Relaxed structures: Ru2Al3

Films of Ru2Al3 with (001) faces were cut to different thicknesses. Each has the bulk's composition, and bare surfaces. The in-plane lattice was held at the bulk's, and all atoms relaxed.

The (001) surface of Ru2Al3 (I4/mmm), 7.2 Å film, relaxed in PBE (GPAW):
5
Lattice="3.1051 0 0 0 3.1051 0 0 0 18.5693" pbc="T T F"
Al 1.553 1.553 6.548
Ru 0 0 7.735
Al 1.553 1.553 9.285
Ru 0 0 10.835
Al 1.553 1.553 12.022

The (001) surface of Ru2Al3 (I4/mmm), 14.3 Å film, relaxed in PBE (GPAW):
10
Lattice="3.1051 0 0 0 3.1051 0 0 0 25.7426" pbc="T T F"
Al 1.553 1.553 6.568
Ru 0 0 7.74
Al 1.553 1.553 9.311
Ru 0 0 10.811
Al 1.553 1.553 12.084
Al 0 0 13.659
Ru 1.553 1.553 14.932
Al 0 0 16.431
Ru 1.553 1.553 18.002
Al 0 0 19.174

The (001) surface of Ru2Al3 (I4/mmm), 21.5 Å film, relaxed in PBE (GPAW):
15
Lattice="3.1051 0 0 0 3.1051 0 0 0 32.9158" pbc="T T F"
Al 1.553 1.553 6.561
Ru 0 0 7.733
Al 1.553 1.553 9.302
Ru 0 0 10.802
Al 1.553 1.553 12.073
Al 0 0 13.668
Ru 1.553 1.553 14.933
Al 0 0 16.458
Ru 1.553 1.553 17.983
Al 0 0 19.248
Al 1.553 1.553 20.843
Ru 0 0 22.113
Al 1.553 1.553 23.613
Ru 0 0 25.183
Al 1.553 1.553 26.355
